Crystal record: Sc4AlInSi4 (P4/m)

This crystal was modelled from Sc2AlSi2 (P4/mbm) by replacing 50% of the Al by In in an ordered pattern.

How was it computed?
VASP relaxed the cell in r2SCAN, with PBE PAW potentials (Al, Si, Sc_sv, In_d), a 450 eV cutoff, Gaussian smearing of 0.1 eV. That geometry also served for the hybrid HSE06 (VASP). A copy was also relaxed with PBEsol (VASP).

Computing times, on virtual CPUs of a shared Intel Xeon server
Method | k-points | One run
r2SCAN (VASP) | 5×5×8 | not given
PBEsol (VASP) | 5×5×8 | not given
rSCAN (GPAW) | 5×5×8 | 7.8 min on 6 CPUs
SCAN+rVV10 (VASP) | 5×5×8 | not given
HSE06 (VASP) | 6×6×8 | not given
HSEsol (VASP) | 6×6×8 | not given
One run is the wall time to compute the 10-atom cell from scratch, at fixed geometry with those k-points, plus any analysis of its bands, orbitals and charges, which differs between methods. HSE06 (VASP) takes its exact exchange from every second k-point along each axis. HSEsol (VASP) takes its exact exchange from every second k-point along each axis.

HSE06 tends to make a metal's bands too wide and its moments too large, so a GGA is often nearer to measurement. The density of states is a broadened average over interpolated bands, and can be 20% or more from the value at the Fermi level itself.

Where are the atoms?
data_Sc4AlInSi4
_symmetry_space_group_name_H-M 'P4/m'
_symmetry_Int_Tables_number 83
_cell_length_a 6.724
_cell_length_b 6.724
_cell_length_c 3.985
_cell_angle_alpha 90
_cell_angle_beta 90
_cell_angle_gamma 90
loop_
_atom_site_label
_atom_site_fract_x
_atom_site_fract_y
_atom_site_fract_z
In1 0 0 0.5
Al1 0.5 0.5 0.5
Si1 0.1335 0.3875 0.5
Sc1 0.3253 0.1782 0

What does the calculation predict?
Property | Method and value
Formation energy (eV/atom) | r2SCAN gives −0.696, PBEsol gives −0.721
Volume per atom (Å³) | r2SCAN gives 18.02, PBEsol gives 17.59
Bulk modulus (GPa) | r2SCAN gives 101, PBEsol gives 103
Density of states within 0.4 eV of E_F (states/eV per atom) | r2SCAN gives 0.37, HSE06 gives 0.28, PBEsol gives 0.39
Shear modulus (GPa) | r2SCAN gives 68, PBEsol gives 69
Debye temperature from elasticity (K) | r2SCAN gives 518, PBEsol gives 521

It has no band gap in r2SCAN, and the states at the Fermi level are mainly Sc d. It has none in HSE06 or HSEsol either. The machine-learned potential SevenNet-l3i5 disagrees on the shear modulus, giving 40 GPa.

What is known of its stability?
At 0 K, PBEsol finds no imaginary vibration at the zone centre.